Relaxed structures: CdZnO2

In CdZnO2, one O atom in 18 (next to 1 Cd and 3 Zn) was replaced by N, F or Cl. All runs used one cell of 36 atoms, in which the atoms and the lattice relaxed.

N substituting for O (next to 1 Cd and 3 Zn) in CdZnO2 (P3m1), 1 in 18, spin-polarized, relaxed in PBEsol (VASP):
{"group": "R3m", "cell": {"a": 10.135, "c": 16.884}, "sites": [["Cd", "3a", 0, 0, 0.1635], ["Cd", "3a", 0, 0, 0.497], ["Cd", "3a", 0, 0, 0.827], ["Cd", "18c", 0.0017, 0.3343, 0.4961], ["N", "3a", 0, 0, 0.6991], ["O", "3a", 0, 0, 0.0336], ["O", "3a", 0, 0, 0.3666], ["O", "9b", 0.2206, 0.1103, 0.8853], ["O", "9b", 0.2213, 0.4427, 0.2177], ["O", "9b", 0.2219, 0.4439, 0.8841], ["O", "18c", 0.0012, 0.3339, 0.0327], ["Zn", "9b", 0.2159, 0.108, 0.6666], ["Zn", "9b", 0.2222, 0.4443, 0.6667], ["Zn", "9b", 0.2222, 0.4444, 0.9991]]}

F substituting for O (next to 1 Cd and 3 Zn) in CdZnO2 (P3m1), 1 in 18, relaxed in PBEsol (VASP):
{"group": "R3m", "cell": {"a": 10.213, "c": 16.947}, "sites": [["Cd", "3a", 0, 0, 0.1616], ["Cd", "3a", 0, 0, 0.4976], ["Cd", "3a", 0, 0, 0.8397], ["Cd", "18c", 0.0002, 0.3316, 0.1633], ["F", "3a", 0, 0, 0.7012], ["O", "3a", 0, 0, 0.0308], ["O", "3a", 0, 0, 0.3672], ["O", "9b", 0.2201, 0.4402, 0.5504], ["O", "9b", 0.2207, 0.1103, 0.218], ["O", "9b", 0.2218, 0.1109, 0.5513], ["O", "18c", 0.0007, 0.3354, 0.6996], ["Zn", "9b", 0.2084, 0.4167, 0.3297], ["Zn", "9b", 0.2205, 0.1103, 0.3326], ["Zn", "9b", 0.2221, 0.4443, 0.6656]]}

Cl substituting for O (next to 1 Cd and 3 Zn) in CdZnO2 (P3m1), 1 in 18, relaxed in PBEsol (VASP):
{"group": "R3m", "cell": {"a": 10.292, "c": 17.006}, "sites": [["Cd", "3a", 0, 0, 0.16], ["Cd", "3a", 0, 0, 0.4984], ["Cd", "3a", 0, 0, 0.8631], ["Cd", "18c", 0.0019, 0.3336, 0.8288], ["Cl", "3a", 0, 0, 0.7075], ["O", "3a", 0, 0, 0.0281], ["O", "3a", 0, 0, 0.3668], ["O", "9b", 0.2161, 0.4322, 0.5533], ["O", "9b", 0.2203, 0.1101, 0.2161], ["O", "9b", 0.221, 0.4419, 0.215], ["O", "18c", 0.0056, 0.3349, 0.0323], ["Zn", "9b", 0.2007, 0.4013, 0.3255], ["Zn", "9b", 0.219, 0.1095, 0.3311], ["Zn", "9b", 0.2194, 0.4387, 0.6682]]}
